Computed properties of CdHg2Zn3Te6 (Pmm2)

CdHg2Zn3Te6 was derived from CdHg2Zn3Se6 (Pmm2; itself made from ZnSe by substitution) by replacing Se by Te.

We optimised the atoms and lattice with plane-wave r2SCAN in our DFT code, keeping the symmetry. We then ran the hybrid HSE06 (VASP) on the result.

Computing times, on virtual CPUs of a shared AMD EPYC server
Method | k-points | One run
r2SCAN (our DFT code) | 6×6×1 | not given
GLLB-SC (GPAW) | 6×6×1 | 3.2 min on 2 CPUs
TASK (GPAW) | 6×6×1 | 8.5 min on 6 CPUs
PBE0-1/3 (VASP) | 3×3×1 | not given
HSE06 (VASP) | 3×3×1 | not given
One run is the wall time to compute the 12-atom cell from scratch, at fixed geometry with those k-points, plus any analysis of its bands, orbitals and charges, which differs between methods.

Spin-orbit coupling is left out of the properties listed below, though the crystal holds Hg and Te. For the thermal conductivity, force constants were fitted to randomly displaced supercells, with k-meshes of their own, for the phonons' Boltzmann equation with three-phonon, four-phonon and isotope scattering. The crystal is perfect, ordered and at its 0 K volume, and conduction and scattering by electrons are left out. With r2SCAN or PBEsol, half of about 90 measured crystals came within a fifth and nine in ten within a factor of 2, not counting the softest and most anharmonic, for which no value is given. Heat that tunnels between modes is added, by Wigner's formula. A random alloy can conduct several times less than an ordered one, and tens of times less if its masses differ widely. A learned potential lacks long-range dipole forces, and is typically 10 to 25% from DFT.

The crystal is orthorhombic (Pmm2). Its primitive cell in extended XYZ format, in Å:
12
Lattice="4.4664 0 0 0 4.4698 0 0 0 19.1393" pbc="T T T"
Zn 0 0 0.079
Zn 2.233 2.235 3.026
Zn 0 0 12.844
Te 2.233 0 1.554
Te 0 2.235 4.482
Te 2.233 0 7.941
Te 0 2.235 11.381
Te 2.233 0 14.301
Te 0 2.235 17.765
Cd 2.233 2.235 9.653
Hg 0 0 6.211
Hg 2.233 2.235 16.031

Band gap (eV): r2SCAN gives 0.73, HSE06 gives 1.17
Formation energy (eV/atom): r2SCAN gives −0.428
Volume per atom (Å³): r2SCAN gives 31.84
Mean lattice thermal conductivity at 300 K (W/(m K)): r2SCAN gives 1.48

In r2SCAN the gap is direct; the valence edge is mainly Te p; the conduction edge is mainly Te s, Hg s and Zn s. PBE0-1/3 typically makes a semiconductor's gap 1.1 eV too wide. The hybrid PBE0-1/3 in the program VASP disagrees on the band gap, giving 2.35 eV. Local-orbital PBEsol+D3(BJ) in the program GPAW disagrees on the band gap, giving 0.25 eV.

At 0 K, r2SCAN finds no imaginary vibration at the zone centre.